Trigonal LiCr2Ga3O8 from first principles

The starting structure is that of LiRh3Fe2O8 (R3m), with Fe replaced by Cr, and Rh replaced by Ga.

Method
VASP relaxed the atoms and the lattice in PBE+U, with PBE PAW potentials (Li_sv, O, Cr_pv, Ga_d), a 520 eV cutoff, Gaussian smearing of 0.05 eV, U = 3.7 eV on Cr d and 5×5×5 k-points along the computed cell's own vectors. r2SCAN was run once at that geometry, with no U, from the same starting spins. Its potential for Cr has the 3p shell in the core. The spins are collinear and spin–orbit coupling is left out, so no moment has an orbital part. An atom's moment is the part within a sphere round it, so the atoms' moments needn't add up to the cell's. In a test, such moments on V to Ni lay typically 0.2 to 0.4 μB from measured ordered moments. In a test, a search of spin orders like the one below ended with antiparallel spins for three in four known antiferromagnets, and with parallel ones for seven in eight ferromagnets.

Computing times, on virtual CPUs of a shared server
Method | k-points | Work | Runs | Total CPU time
PBE+U (VASP) | 5×5×5 | 1 cell of 14 atoms, relaxed | 7 | 1.9 h
r2SCAN (VASP) | 5×5×5 | 1 cell of 14 atoms, fixed geometry | 1 | 16 min
A total includes any relaxation, mostly from another method's geometry, and further runs for band edges, spin states, other properties or references, whose cells and meshes can differ.

The PBE+U formation energy is against the pure elements, each relaxed by the same method but with no U on Cr. It includes the fitted corrections of Wang et al. (2021) that the Materials Project uses: −0.687 eV for each O and −1.999 eV for each Cr. In a test on known compounds, such values lay typically 0.05 eV per atom from measured enthalpies, and over 0.18 in one case of ten. It doesn't show whether the crystal is stable against other compounds.

Results
Property | Method and value
Net spin moment of the 14-atom cell | PBE+U gives 6.00 μB, r2SCAN gives 6.00 μB
Formation energy | PBE+U gives −2.213 eV/atom
Volume | PBE+U gives 10.71 Å³ per atom

In PBE+U the state given has parallel spins, and a gap at the computed k-points. Its spins started with sizes of 4 μB on Cr. The crystal was first relaxed from a start with parallel spins, and two other patterns of signs were then tried at that geometry. The first state is the one given. The nearest other had antiparallel spins that cancel, and lay 2 meV per atom of Cr above it. So small a difference leaves the true order open. The relaxation kept the symmetry of the atoms and their starting spins. Any distortions of under 0.02 Å were then averaged out.

Structure
The crystal is trigonal (R3m). Its 14-atom cell in extended XYZ format, in Å:
14
Lattice="2.9575 1.7075 4.9503 -2.9575 1.7075 4.9503 0 -3.4151 4.9503" pbc="T T T"
Li 0 0 3.725
O 0 0 5.74
O 0 -1.561 8.006
O 1.352 0.781 8.006
O -1.352 0.781 8.006
O 0 0 12.764
O 0 1.609 10.574
O -1.393 -0.804 10.574
O 1.393 -0.804 10.574
Cr 0 0 9.233
Cr 0 0 14.82
Ga 0 1.652 6.833
Ga -1.431 -0.826 6.833
Ga 1.431 -0.826 6.833

Spin moments in μB, in the same order of atoms:
PBE+U: 0.00 0.01 −0.03 −0.03 −0.03 0.02 −0.04 −0.04 −0.04 2.96 2.97 0.02 0.02 0.02
r2SCAN: 0.00 0.01 −0.02 −0.02 −0.02 0.04 −0.02 −0.02 −0.02 2.88 2.92 0.02 0.02 0.02